Relaxed structures: RbLaS2

In RbLaS2, one La atom in 7 was replaced by Y or Lu. All runs used one cell of 28 atoms, in which the atoms and the lattice relaxed.

RbLaS2 (R-3m), relaxed in r2SCAN+rVV10+SOC:
{"group": "R-3m", "cell": {"a": 4.295, "c": 22.795}, "sites": [["La", "3b", 0, 0, 0.5], ["Rb", "3a", 0, 0, 0], ["S", "6c", 0, 0, 0.2337]]}

Y substituting for La in RbLaS2 (R-3m), 1 in 7, relaxed in r2SCAN:
{"group": "R-3", "cell": {"a": 11.328, "c": 22.978}, "sites": [["La", "18f", 0.0502, 0.2409, 0.6665], ["Rb", "3b", 0, 0, 0.5], ["Rb", "18f", 0.0447, 0.237, 0.1667], ["S", "6c", 0, 0, 0.267], ["S", "18f", 0.045, 0.228, 0.9347], ["S", "18f", 0.0494, 0.2393, 0.4001], ["Y", "3a", 0, 0, 0]]}

Y substituting for La in RbLaS2 (R-3m), 1 in 7, relaxed in PBEsol:
{"group": "R-3", "cell": {"a": 11.196, "c": 22.642}, "sites": [["La", "18f", 0.0502, 0.241, 0.6665], ["Rb", "3b", 0, 0, 0.5], ["Rb", "18f", 0.0449, 0.237, 0.1668], ["S", "6c", 0, 0, 0.2672], ["S", "18f", 0.0451, 0.2281, 0.9345], ["S", "18f", 0.0494, 0.2392, 0.4], ["Y", "3a", 0, 0, 0]]}

Y substituting for La in RbLaS2 (R-3m), 1 in 7, relaxed in r2SCAN+rVV10+SOC:
{"group": "R-3", "cell": {"a": 11.269, "c": 22.81}, "sites": [["La", "18f", 0.0503, 0.8094, 0.1665], ["Rb", "3a", 0, 0, 0], ["Rb", "18f", 0.0444, 0.8072, 0.6669], ["S", "6c", 0, 0, 0.2336], ["S", "18f", 0.0449, 0.8169, 0.4341], ["S", "18f", 0.0495, 0.8102, 0.9007], ["Y", "3b", 0, 0, 0.5]]}

Lu substituting for La in RbLaS2 (R-3m), 1 in 7, relaxed in r2SCAN:
{"group": "R-3", "cell": {"a": 11.294, "c": 22.98}, "sites": [["La", "18f", 0.0512, 0.2419, 0.6665], ["Lu", "3a", 0, 0, 0], ["Rb", "3b", 0, 0, 0.5], ["Rb", "18f", 0.0436, 0.2366, 0.1668], ["S", "6c", 0, 0, 0.267], ["S", "18f", 0.0439, 0.2239, 0.9353], ["S", "18f", 0.0501, 0.2397, 0.4003]]}

Lu substituting for La in RbLaS2 (R-3m), 1 in 7, relaxed in PBEsol:
{"group": "R-3", "cell": {"a": 11.164, "c": 22.646}, "sites": [["La", "18f", 0.0511, 0.8092, 0.1665], ["Lu", "3b", 0, 0, 0.5], ["Rb", "3a", 0, 0, 0], ["Rb", "18f", 0.0438, 0.8072, 0.6668], ["S", "6c", 0, 0, 0.2328], ["S", "18f", 0.0441, 0.8199, 0.4351], ["S", "18f", 0.0501, 0.8105, 0.9002]]}

Lu substituting for La in RbLaS2 (R-3m), 1 in 7, relaxed in r2SCAN+rVV10+SOC:
{"group": "R-3", "cell": {"a": 11.232, "c": 22.812}, "sites": [["La", "18f", 0.0513, 0.242, 0.6665], ["Lu", "3a", 0, 0, 0], ["Rb", "3b", 0, 0, 0.5], ["Rb", "18f", 0.0431, 0.2368, 0.1669], ["S", "6c", 0, 0, 0.2664], ["S", "18f", 0.0437, 0.2236, 0.9347], ["S", "18f", 0.0503, 0.2398, 0.4008]]}
